Relaxed structures: Cd2TiSnO6

Biaxial strain was applied to Cd2TiSnO6 in the (0001) plane. Positive strain is tensile. The atoms and the rest of the lattice relaxed, so that the only stress is the imposed one.

Cd2TiSnO6 (R3), -2% biaxial strain in the (0001) plane, relaxed in PBEsol (VASP):
{"group": "R3", "cell": {"a": 5.273, "c": 15.218}, "sites": [["Cd", "3a", 0, 0, 0.3617], ["Cd", "3a", 0, 0, 0.6374], ["O", "9b", 0.005, 0.6205, 0.4253], ["O", "9b", 0.0571, 0.3655, 0.9085], ["Sn", "3a", 0, 0, 0.8478], ["Ti", "3a", 0, 0, 0.1517]]}

Cd2TiSnO6 (R3), -1% biaxial strain in the (0001) plane, relaxed in PBEsol (VASP):
{"group": "R3", "cell": {"a": 5.326, "c": 15.049}, "sites": [["Cd", "3a", 0, 0, 0.363], ["Cd", "3a", 0, 0, 0.6357], ["O", "9b", 0.005, 0.6197, 0.4252], ["O", "9b", 0.058, 0.3654, 0.9088], ["Sn", "3a", 0, 0, 0.8482], ["Ti", "3a", 0, 0, 0.1512]]}

Cd2TiSnO6 (R3), +1% biaxial strain in the (0001) plane, relaxed in PBEsol (VASP):
{"group": "R3", "cell": {"a": 5.434, "c": 14.727}, "sites": [["Cd", "3a", 0, 0, 0.3674], ["Cd", "3a", 0, 0, 0.6347], ["O", "9b", 0.0272, 0.3016, 0.7574], ["O", "9b", 0.0527, 0.7147, 0.9083], ["Sn", "3a", 0, 0, 0.151], ["Ti", "3a", 0, 0, 0.8498]]}

Cd2TiSnO6 (R3), +2% biaxial strain in the (0001) plane, relaxed in PBEsol (VASP):
{"group": "R3", "cell": {"a": 5.488, "c": 14.575}, "sites": [["Cd", "3a", 0, 0, 0.3689], ["Cd", "3a", 0, 0, 0.6338], ["O", "9b", 0.0275, 0.3019, 0.7572], ["O", "9b", 0.0527, 0.715, 0.9083], ["Sn", "3a", 0, 0, 0.1505], ["Ti", "3a", 0, 0, 0.8503]]}

Cd2TiSnO6 (R3), +2% biaxial strain in the (0001) plane, other dimensions held, relaxed in PBEsol (VASP):
{"group": "R3", "cell": {"a": 5.488, "c": 14.883}, "sites": [["Cd", "3a", 0, 0, 0.3682], ["Cd", "3a", 0, 0, 0.6356], ["O", "9b", 0.0278, 0.3024, 0.7578], ["O", "9b", 0.0519, 0.7149, 0.9073], ["Sn", "3a", 0, 0, 0.1514], ["Ti", "3a", 0, 0, 0.8497]]}
